Relaxed structures: BaAl2O4

In BaAl2O4, one O atom in 24 (5-fold site) was replaced by P or S. All runs used one cell of 42 atoms, in which the atoms and the lattice relaxed.

BaAl2O4 (P6322), relaxed in r2SCAN:
{"group": "P6_322", "cell": {"a": 5.204, "c": 8.894}, "sites": [["Al", "4f", "1/3", "2/3", 0.5541], ["Ba", "2b", 0, 0, 0.25], ["O", "2d", "1/3", "2/3", 0.75], ["O", "6g", 0, 0.3536, 0]]}

BaAl2O4 (P6322), relaxed in r2SCAN+rVV10:
{"group": "P6_322", "cell": {"a": 5.183, "c": 8.873}, "sites": [["Al", "4f", "1/3", "2/3", 0.5538], ["Ba", "2b", 0, 0, 0.25], ["O", "2d", "1/3", "2/3", 0.75], ["O", "6g", 0, 0.3513, 0]]}

P substituting for O (5-fold site) in BaAl2O4 (P6322), 1 in 24, spin-polarized, relaxed in r2SCAN:
{"group": "P321", "cell": {"a": 9.114, "c": 9.184}, "sites": [["Al", "2c", 0, 0, 0.2505], ["Al", "2d", "1/3", "2/3", 0.2021], ["Al", "2d", "1/3", "2/3", 0.8181], ["Al", "6g", 0.0037, 0.3468, 0.3133], ["Ba", "3e", 0, 0.6419, 0], ["Ba", "3f", 0, 0.674, 0.5], ["O", "2d", "1/3", "2/3", 0.0101], ["O", "3f", 0, 0.3853, 0.5], ["O", "6g", 0.0836, 0.2105, 0.6993], ["O", "6g", 0.1195, 0.5409, 0.7706], ["O", "6g", 0.2156, 0.453, 0.2543], ["P", "1a", 0, 0, 0]]}

P substituting for O (5-fold site) in BaAl2O4 (P6322), 1 in 24, spin-polarized, relaxed in PBEsol:
{"group": "P321", "cell": {"a": 9.082, "c": 9.163}, "sites": [["Al", "2c", 0, 0, 0.2492], ["Al", "2d", "1/3", "2/3", 0.2962], ["Al", "2d", "1/3", "2/3", 0.6812], ["Al", "6g", 0.0042, 0.6567, 0.1871], ["Ba", "3e", 0, 0.3257, 0], ["Ba", "3f", 0, 0.3578, 0.5], ["O", "2d", "1/3", "2/3", 0.4887], ["O", "3e", 0, 0.6118, 0], ["O", "6g", 0.0867, 0.8744, 0.8015], ["O", "6g", 0.1173, 0.5751, 0.7274], ["O", "6g", 0.2182, 0.7673, 0.2446], ["P", "1b", 0, 0, 0.5]]}

P substituting for O (5-fold site) in BaAl2O4 (P6322), 1 in 24, spin-polarized, relaxed in r2SCAN+rVV10:
{"group": "P321", "cell": {"a": 9.073, "c": 9.157}, "sites": [["Al", "2c", 0, 0, 0.2501], ["Al", "2d", "1/3", "2/3", 0.2019], ["Al", "2d", "1/3", "2/3", 0.8173], ["Al", "6g", 0.0035, 0.3462, 0.3127], ["Ba", "3e", 0, 0.6433, 0], ["Ba", "3f", 0, 0.6726, 0.5], ["O", "2d", "1/3", "2/3", 0.0096], ["O", "3f", 0, 0.3834, 0.5], ["O", "6g", 0.0865, 0.2118, 0.7009], ["O", "6g", 0.1186, 0.5423, 0.7697], ["O", "6g", 0.2163, 0.452, 0.2539], ["P", "1a", 0, 0, 0]]}

S substituting for O (5-fold site) in BaAl2O4 (P6322), 1 in 24, relaxed in r2SCAN:
{"group": "P321", "cell": {"a": 9.084, "c": 9.14}, "sites": [["Al", "2c", 0, 0, 0.2449], ["Al", "2d", "1/3", "2/3", 0.2013], ["Al", "2d", "1/3", "2/3", 0.817], ["Al", "6g", 0.0028, 0.3449, 0.3117], ["Ba", "3e", 0, 0.6491, 0], ["Ba", "3f", 0, 0.6717, 0.5], ["O", "2d", "1/3", "2/3", 0.0092], ["O", "3f", 0, 0.3793, 0.5], ["O", "6g", 0.0874, 0.2118, 0.7068], ["O", "6g", 0.1188, 0.543, 0.7685], ["O", "6g", 0.2157, 0.4522, 0.2537], ["S", "1a", 0, 0, 0]]}

S substituting for O (5-fold site) in BaAl2O4 (P6322), 1 in 24, relaxed in PBEsol:
{"group": "P321", "cell": {"a": 9.052, "c": 9.119}, "sites": [["Al", "2c", 0, 0, 0.2545], ["Al", "2d", "1/3", "2/3", 0.297], ["Al", "2d", "1/3", "2/3", 0.6823], ["Al", "6g", 0.0033, 0.6576, 0.1887], ["Ba", "3e", 0, 0.3278, 0], ["Ba", "3f", 0, 0.351, 0.5], ["O", "2d", "1/3", "2/3", 0.4897], ["O", "3e", 0, 0.6173, 0], ["O", "6g", 0.0903, 0.8767, 0.7942], ["O", "6g", 0.1166, 0.5722, 0.7294], ["O", "6g", 0.2183, 0.7681, 0.2452], ["S", "1b", 0, 0, 0.5]]}

S substituting for O (5-fold site) in BaAl2O4 (P6322), 1 in 24, relaxed in r2SCAN+rVV10:
{"group": "P321", "cell": {"a": 9.045, "c": 9.112}, "sites": [["Al", "2c", 0, 0, 0.2555], ["Al", "2d", "1/3", "2/3", 0.2988], ["Al", "2d", "1/3", "2/3", 0.6838], ["Al", "6g", 0.0027, 0.6583, 0.1889], ["Ba", "3e", 0, 0.3294, 0], ["Ba", "3f", 0, 0.3499, 0.5], ["O", "2d", "1/3", "2/3", 0.4913], ["O", "3e", 0, 0.6224, 0], ["O", "6g", 0.0901, 0.877, 0.7918], ["O", "6g", 0.118, 0.5737, 0.7323], ["O", "6g", 0.2164, 0.7652, 0.2466], ["S", "1b", 0, 0, 0.5]]}

S substituting for O (5-fold site) in BaAl2O4 (P6322), 1 in 24, relaxed in HSE06:
{"group": "P321", "cell": {"a": 9.095, "c": 9.137}, "sites": [["Al", "2c", 0, 0, 0.2461], ["Al", "2d", "1/3", "2/3", 0.1816], ["Al", "2d", "1/3", "2/3", 0.7976], ["Al", "6g", 0.0032, 0.6572, 0.6878], ["Ba", "3e", 0, 0.3523, 0], ["Ba", "3f", 0, 0.3268, 0.5], ["O", "2d", "1/3", "2/3", 0.9896], ["O", "3f", 0, 0.6168, 0.5], ["O", "6g", 0.085, 0.8742, 0.2957], ["O", "6g", 0.1191, 0.5774, 0.2294], ["O", "6g", 0.2158, 0.7631, 0.7453], ["S", "1a", 0, 0, 0]]}
